NiAlSn (F-43m)

NiAlSn was modelled from NiAlGe (F-43m) by replacing Ge by Sn.

Method
The geometry is from r2SCAN (VASP, 500 eV cutoff) under symmetry constraints. Values from the hybrid HSE06 (VASP), PBEsol (VASP) and the machine-learned potential MACE-MPA-0 follow a separate relaxation.

Computing times, on virtual CPUs of a shared AMD EPYC server
Method | k-points | One run
r2SCAN (VASP) | 12×12×12 | not given
PBEsol (VASP) | 12×12×12 | not given
rSCAN (GPAW) | 12×12×12 | 2.3 min on 2 CPUs
mBEEF (VASP) | 12×12×12 | not given
HSE06 (VASP) | 10×10×10 | not given
MACE-MPA-0 | n/a | under 1 s on 1 CPU
PBEsol+DMFT (w2dynamics) | 18×18×18 | not given
One run is the wall time to compute the 3-atom cell from scratch, at fixed geometry with those k-points, plus any analysis of its bands, orbitals and charges, which differs between methods. HSE06 (VASP) takes its exact exchange from every second k-point along each axis. DMFT's k-points and times are for primitive cells, which can have fewer atoms, and one run covers its bands and all the iterations of its loop.

The properties listed below are for a state with no moment on Ni. The Fermi velocity is from interpolated bands, which at times puts it 10 to 20% too low. HSE06 tends to make a metal's bands too wide and its moments too large, so a GGA is often nearer to measurement. The density of states is a broadened average over interpolated bands, and can be 20% or more from the value at the Fermi level itself.

Structure
The crystal is cubic (F-43m). Its primitive cell in POSCAR format:
NiAlSn
1.0
0 2.9466 2.9466
2.9466 0 2.9466
2.9466 2.9466 0
Al Ni Sn
1 1 1
Direct
0.75 0.75 0.75
0 0 0
0.25 0.25 0.25

Properties
Property | r2SCAN | HSE06 | PBEsol | MACE-MPA-0
Formation energy (eV/atom) | −0.355 | −0.410 | −0.393 | −0.344
Volume per atom (Å³) | 17.06 | 16.98 | 16.92 | 17.53
Bulk modulus (GPa) | 118 | n/a | 116 | 98
Density of states at E_F (states/eV per atom) | 0.32 | 0.26 | 0.33 | n/a
Shear modulus (GPa) | 57 | n/a | 54 | 49
Debye temperature from elasticity (K) | 378 | n/a | 369 | 350
Highest phonon at Γ (cm⁻¹) | n/a | n/a | 248 | 232
Mean Fermi velocity (10⁵ m/s) | 9.9 | 12.5 | 9.7 | n/a

It has no band gap in r2SCAN, and the states at the Fermi level are mainly Ni d and Sn p. It has none in HSE06 either. RPA@r2SCAN in the program VASP has no result, as it didn't converge within the allowed steps. Dynamical mean-field theory (PBEsol+DMFT in w2dynamics; U = 8.5 eV and J = 0.93 eV on Ni d) describes the paramagnet at 600 K. Such results depend on U and J. The paramagnet is a Fermi liquid. It has a mass enhancement of 1.1 and no large unscreened d moment.

Stability
At 0 K, PBEsol finds no imaginary vibration at the zone centre.